Relaxed structures: SnSi7

In SnSi7, one Si atom in 28 (site 3 of 4) was replaced by Al, P or Ga. All runs used one cell of 32 atoms, in which the atoms and the lattice relaxed.

Al substituting for Si (site 3 of 4) in SnSi7 (P-4m2), 1 in 28, relaxed in PBE (VASP):
{"group": "I-4m2", "cell": {"a": 7.926, "c": 22.697}, "sites": [["Al", "2a", 0, 0, 0], ["Si", "2b", 0, 0, 0.5], ["Si", "4f", 0, 0.5, 0.0011], ["Si", "8i", 0, 0.2456, 0.3209], ["Si", "8i", 0, 0.2501, 0.559], ["Si", "8i", 0, 0.2522, 0.8237], ["Si", "8i", 0, 0.2549, 0.0611], ["Si", "16j", 0.2468, 0.2491, 0.3806], ["Sn", "2c", 0, 0.5, 0.25], ["Sn", "2d", 0, 0.5, 0.75], ["Sn", "4e", 0, 0, 0.2472]]}

P substituting for Si (site 3 of 4) in SnSi7 (P-4m2), 1 in 28, spin-polarized, relaxed in PBE (VASP):
{"group": "I-4m2", "cell": {"a": 7.95, "c": 22.202}, "sites": [["P", "2a", 0, 0, 0], ["Si", "2b", 0, 0, 0.5], ["Si", "4f", 0, 0.5, 0.501], ["Si", "8i", 0, 0.2479, 0.8216], ["Si", "8i", 0, 0.2497, 0.0581], ["Si", "8i", 0, 0.25, 0.5595], ["Si", "8i", 0, 0.254, 0.3243], ["Si", "16j", 0.2471, 0.249, 0.8819], ["Sn", "2c", 0, 0.5, 0.25], ["Sn", "2d", 0, 0.5, 0.75], ["Sn", "4e", 0, 0, 0.2526]]}

Ga substituting for Si (site 3 of 4) in SnSi7 (P-4m2), 1 in 28, relaxed in PBE (VASP):
{"group": "I-4m2", "cell": {"a": 7.916, "c": 22.677}, "sites": [["Ga", "2a", 0, 0, 0], ["Si", "2b", 0, 0, 0.5], ["Si", "4f", 0, 0.5, 0.0011], ["Si", "8i", 0, 0.2465, 0.3213], ["Si", "8i", 0, 0.2503, 0.559], ["Si", "8i", 0, 0.2517, 0.8236], ["Si", "8i", 0, 0.2524, 0.0603], ["Si", "16j", 0.2474, 0.2497, 0.3809], ["Sn", "2c", 0, 0.5, 0.25], ["Sn", "2d", 0, 0.5, 0.75], ["Sn", "4e", 0, 0, 0.2477]]}
